Relaxed structures: Ga2Sb2SeSTe4

In Ga2Sb2SeSTe4, every Ga atom was replaced by Sc, As or In. Each began in the structure of Ga2Sb2SeSTe4, and the atoms and the lattice relaxed within its symmetry.

Sc2Sb2SeSTe4 (Imm2), held on the lattice of Ga2Sb2SeSTe4, relaxed in PBEsol (VASP):
{"group": "Imm2", "cell": {"a": 4.097, "b": 5.982, "c": 21.263}, "sites": [["S", "2a", 0, 0, 0.3108], ["Sb", "2b", 0, 0.5, 0.7023], ["Sb", "2b", 0, 0.5, 0.8903], ["Sc", "2b", 0, 0.5, 0.1044], ["Sc", "2b", 0, 0.5, 0.2931], ["Se", "2b", 0, 0.5, 0.5059], ["Te", "2a", 0, 0, 0.1011], ["Te", "2a", 0, 0, 0.5075], ["Te", "2a", 0, 0, 0.6986], ["Te", "2a", 0, 0, 0.886]]}
